Relaxed structures: ZrTiO4

Biaxial strain was applied to ZrTiO4 in the (001) plane. Positive strain is tensile. Indices refer to the conventional cell of the ordered crystal (Pmn21). The atoms and the rest of the lattice relaxed, so that the only stress is the imposed one.

ZrTiO4 (Pmn21), -2% biaxial strain in the (001) plane, relaxed in PBEsol (GPAW):
{"group": "Pmn2_1", "cell": {"a": 3.814, "b": 6.109, "c": 9.488}, "sites": [["O", "2a", 0, 0.0198, 0.7407], ["O", "2a", 0, 0.2955, 0.0732], ["O", "2a", 0, 0.4994, 0.7705], ["O", "2a", 0, 0.7843, 0.4145], ["Ti", "2a", 0, 0.2488, 0.8641], ["Zr", "2a", 0, 0.7488, 0.6371]]}

ZrTiO4 (Pmn21), -1% biaxial strain in the (001) plane, relaxed in PBEsol (GPAW):
{"group": "Pmn2_1", "cell": {"a": 3.853, "b": 6.171, "c": 9.415}, "sites": [["O", "2a", 0, 0.0056, 0.7574], ["O", "2a", 0, 0.2522, 0.0746], ["O", "2a", 0, 0.4862, 0.7542], ["O", "2a", 0, 0.752, 0.4121], ["Ti", "2a", 0, 0.2476, 0.8635], ["Zr", "2a", 0, 0.7477, 0.6382]]}

ZrTiO4 (Pmn21), +1% biaxial strain in the (001) plane, relaxed in PBEsol (GPAW):
{"group": "Pmn2_1", "cell": {"a": 3.931, "b": 6.296, "c": 9.116}, "sites": [["O", "2a", 0, 0.0075, 0.7567], ["O", "2a", 0, 0.2515, 0.0784], ["O", "2a", 0, 0.4864, 0.7541], ["O", "2a", 0, 0.7514, 0.4094], ["Ti", "2a", 0, 0.2482, 0.8627], ["Zr", "2a", 0, 0.7483, 0.6387]]}

ZrTiO4 (Pmn21), +2% biaxial strain in the (001) plane, relaxed in PBEsol (GPAW):
{"group": "Pmn2_1", "cell": {"a": 3.97, "b": 6.358, "c": 8.967}, "sites": [["O", "2a", 0, 0.0089, 0.7561], ["O", "2a", 0, 0.2509, 0.0804], ["O", "2a", 0, 0.4868, 0.7541], ["O", "2a", 0, 0.7509, 0.4081], ["Ti", "2a", 0, 0.2488, 0.8623], ["Zr", "2a", 0, 0.7488, 0.6391]]}

ZrTiO4 (Pmn21), +2% biaxial strain in the (001) plane, other dimensions held, relaxed in PBEsol (GPAW):
{"group": "Pmn2_1", "cell": {"a": 3.97, "b": 6.358, "c": 9.265}, "sites": [["O", "2a", 0, 0.0109, 0.7553], ["O", "2a", 0, 0.2498, 0.0771], ["O", "2a", 0, 0.4883, 0.7548], ["O", "2a", 0, 0.7499, 0.4121], ["Ti", "2a", 0, 0.2498, 0.8622], ["Zr", "2a", 0, 0.7498, 0.6385]]}
